Relaxed structures: CaZrV2O8

In CaZrV2O8, one V atom in 6 (site 1 of 2) was replaced by Ti, Hf or W. All runs used one cell of 36 atoms, in which the atoms and the lattice relaxed.

CaZrV2O8 (I-4m2), relaxed in HISS:
{"group": "I-4m2", "cell": {"a": 6.973, "c": 6.103}, "sites": [["Ca", "2a", 0, 0, 0], ["O", "8i", 0, 0.1952, 0.3365], ["O", "8i", 0, 0.3236, 0.938], ["V", "2b", 0, 0, 0.5], ["V", "2d", 0, 0.5, 0.75], ["Zr", "2c", 0, 0.5, 0.25]]}

Ti substituting for V (site 1 of 2) in CaZrV2O8 (I-4m2), 1 in 6, spin-polarized, relaxed in r2SCAN:
{"group": "I-4m2", "cell": {"a": 7.014, "c": 18.589}, "sites": [["Ca", "2d", 0, 0.5, 0.75], ["Ca", "4f", 0, 0.5, 0.0831], ["O", "8i", 0, 0.1779, 0.396], ["O", "8i", 0, 0.179, 0.7286], ["O", "8i", 0, 0.1798, 0.0613], ["O", "8i", 0, 0.2922, 0.1925], ["O", "8i", 0, 0.3027, 0.5284], ["O", "8i", 0, 0.3048, 0.8622], ["Ti", "2c", 0, 0.5, 0.25], ["V", "2a", 0, 0, 0], ["V", "4e", 0, 0, 0.3333], ["V", "4f", 0, 0.5, 0.583], ["Zr", "2b", 0, 0, 0.5], ["Zr", "4e", 0, 0, 0.1653]]}

Ti substituting for V (site 1 of 2) in CaZrV2O8 (I-4m2), 1 in 6, spin-polarized, relaxed in PBEsol:
{"group": "I-4m2", "cell": {"a": 7.0, "c": 18.472}, "sites": [["Ca", "2d", 0, 0.5, 0.75], ["Ca", "4f", 0, 0.5, 0.0832], ["O", "8i", 0, 0.1782, 0.3966], ["O", "8i", 0, 0.1794, 0.729], ["O", "8i", 0, 0.1803, 0.0617], ["O", "8i", 0, 0.2918, 0.1925], ["O", "8i", 0, 0.302, 0.5283], ["O", "8i", 0, 0.304, 0.8621], ["Ti", "2c", 0, 0.5, 0.25], ["V", "2a", 0, 0, 0], ["V", "4e", 0, 0, 0.3333], ["V", "4f", 0, 0.5, 0.583], ["Zr", "2b", 0, 0, 0.5], ["Zr", "4e", 0, 0, 0.1654]]}

Ti substituting for V (site 1 of 2) in CaZrV2O8 (I-4m2), 1 in 6, spin-polarized, relaxed in HSE06:
{"group": "I-4m2", "cell": {"a": 7.013, "c": 18.505}, "sites": [["Ca", "2d", 0, 0.5, 0.75], ["Ca", "4f", 0, 0.5, 0.0824], ["O", "8i", 0, 0.1767, 0.3959], ["O", "8i", 0, 0.1773, 0.7288], ["O", "8i", 0, 0.1783, 0.0613], ["O", "8i", 0, 0.2927, 0.1928], ["O", "8i", 0, 0.3037, 0.5289], ["O", "8i", 0, 0.3056, 0.8625], ["Ti", "2c", 0, 0.5, 0.25], ["V", "2a", 0, 0, 0], ["V", "4e", 0, 0, 0.3333], ["V", "4f", 0, 0.5, 0.5832], ["Zr", "2b", 0, 0, 0.5], ["Zr", "4e", 0, 0, 0.1653]]}

Ti substituting for V (site 1 of 2) in CaZrV2O8 (I-4m2), 1 in 6, spin-polarized, relaxed in HISS:
{"group": "I-4m2", "cell": {"a": 6.983, "c": 18.454}, "sites": [["Ca", "2d", 0, 0.5, 0.75], ["Ca", "4f", 0, 0.5, 0.0821], ["O", "8i", 0, 0.1764, 0.3956], ["O", "8i", 0, 0.1767, 0.7288], ["O", "8i", 0, 0.1778, 0.0612], ["O", "8i", 0, 0.2932, 0.1927], ["O", "8i", 0, 0.3042, 0.529], ["O", "8i", 0, 0.306, 0.8626], ["Ti", "2c", 0, 0.5, 0.25], ["V", "2a", 0, 0, 0], ["V", "4e", 0, 0, 0.3332], ["V", "4f", 0, 0.5, 0.5832], ["Zr", "2b", 0, 0, 0.5], ["Zr", "4e", 0, 0, 0.1651]]}

Hf substituting for V (site 1 of 2) in CaZrV2O8 (I-4m2), 1 in 6, spin-polarized, relaxed in r2SCAN:
{"group": "I-4m2", "cell": {"a": 7.042, "c": 18.794}, "sites": [["Ca", "2d", 0, 0.5, 0.75], ["Ca", "4f", 0, 0.5, 0.0802], ["Hf", "2c", 0, 0.5, 0.25], ["O", "8i", 0, 0.1781, 0.396], ["O", "8i", 0, 0.1793, 0.7271], ["O", "8i", 0, 0.1803, 0.0598], ["O", "8i", 0, 0.283, 0.1881], ["O", "8i", 0, 0.3027, 0.5288], ["O", "8i", 0, 0.3057, 0.8628], ["V", "2a", 0, 0, 0], ["V", "4e", 0, 0, 0.3337], ["V", "4f", 0, 0.5, 0.5832], ["Zr", "2b", 0, 0, 0.5], ["Zr", "4e", 0, 0, 0.1622]]}

Hf substituting for V (site 1 of 2) in CaZrV2O8 (I-4m2), 1 in 6, spin-polarized, relaxed in PBEsol:
{"group": "I-4m2", "cell": {"a": 7.03, "c": 18.664}, "sites": [["Ca", "2a", 0, 0, 0], ["Ca", "4e", 0, 0, 0.3301], ["Hf", "2b", 0, 0, 0.5], ["O", "8i", 0, 0.1951, 0.1126], ["O", "8i", 0, 0.198, 0.7787], ["O", "8i", 0, 0.217, 0.4378], ["O", "8i", 0, 0.3192, 0.3102], ["O", "8i", 0, 0.3206, 0.9777], ["O", "8i", 0, 0.3217, 0.6465], ["V", "2c", 0, 0.5, 0.25], ["V", "4e", 0, 0, 0.1668], ["V", "4f", 0, 0.5, 0.5836], ["Zr", "2d", 0, 0.5, 0.75], ["Zr", "4f", 0, 0.5, 0.0876]]}

Hf substituting for V (site 1 of 2) in CaZrV2O8 (I-4m2), 1 in 6, spin-polarized, relaxed in HSE06:
{"group": "I-4m2", "cell": {"a": 7.043, "c": 18.719}, "sites": [["Ca", "2d", 0, 0.5, 0.75], ["Ca", "4f", 0, 0.5, 0.0793], ["Hf", "2c", 0, 0.5, 0.25], ["O", "8i", 0, 0.1769, 0.396], ["O", "8i", 0, 0.1777, 0.727], ["O", "8i", 0, 0.1788, 0.0598], ["O", "8i", 0, 0.2825, 0.1882], ["O", "8i", 0, 0.3039, 0.5292], ["O", "8i", 0, 0.3064, 0.8631], ["V", "2a", 0, 0, 0], ["V", "4e", 0, 0, 0.3338], ["V", "4f", 0, 0.5, 0.5833], ["Zr", "2b", 0, 0, 0.5], ["Zr", "4e", 0, 0, 0.1621]]}

Hf substituting for V (site 1 of 2) in CaZrV2O8 (I-4m2), 1 in 6, spin-polarized, relaxed in HISS:
{"group": "I-4m2", "cell": {"a": 7.014, "c": 18.662}, "sites": [["Ca", "2a", 0, 0, 0], ["Ca", "4e", 0, 0, 0.3292], ["Hf", "2b", 0, 0, 0.5], ["O", "8i", 0, 0.1931, 0.1132], ["O", "8i", 0, 0.1956, 0.7793], ["O", "8i", 0, 0.2171, 0.4379], ["O", "8i", 0, 0.3217, 0.3097], ["O", "8i", 0, 0.323, 0.9771], ["O", "8i", 0, 0.3235, 0.6457], ["V", "2c", 0, 0.5, 0.25], ["V", "4e", 0, 0, 0.1667], ["V", "4f", 0, 0.5, 0.5837], ["Zr", "2d", 0, 0.5, 0.75], ["Zr", "4f", 0, 0.5, 0.0879]]}

W substituting for V (site 1 of 2) in CaZrV2O8 (I-4m2), 1 in 6, relaxed in r2SCAN:
{"group": "I-4m2", "cell": {"a": 7.041, "c": 18.576}, "sites": [["Ca", "2d", 0, 0.5, 0.75], ["Ca", "4f", 0, 0.5, 0.0772], ["O", "8i", 0, 0.1766, 0.7307], ["O", "8i", 0, 0.177, 0.0632], ["O", "8i", 0, 0.1801, 0.3945], ["O", "8i", 0, 0.3, 0.192], ["O", "8i", 0, 0.3027, 0.5289], ["O", "8i", 0, 0.3031, 0.8614], ["V", "2a", 0, 0, 0], ["V", "4e", 0, 0, 0.3327], ["V", "4f", 0, 0.5, 0.5842], ["W", "2c", 0, 0.5, 0.25], ["Zr", "2b", 0, 0, 0.5], ["Zr", "4e", 0, 0, 0.1637]]}

W substituting for V (site 1 of 2) in CaZrV2O8 (I-4m2), 1 in 6, relaxed in PBEsol:
{"group": "I-4m2", "cell": {"a": 7.027, "c": 18.46}, "sites": [["Ca", "2d", 0, 0.5, 0.75], ["Ca", "4f", 0, 0.5, 0.0771], ["O", "8i", 0, 0.1769, 0.7311], ["O", "8i", 0, 0.1774, 0.0635], ["O", "8i", 0, 0.1804, 0.3951], ["O", "8i", 0, 0.2991, 0.1916], ["O", "8i", 0, 0.3022, 0.5288], ["O", "8i", 0, 0.3025, 0.8612], ["V", "2a", 0, 0, 0], ["V", "4e", 0, 0, 0.3327], ["V", "4f", 0, 0.5, 0.5842], ["W", "2c", 0, 0.5, 0.25], ["Zr", "2b", 0, 0, 0.5], ["Zr", "4e", 0, 0, 0.1639]]}
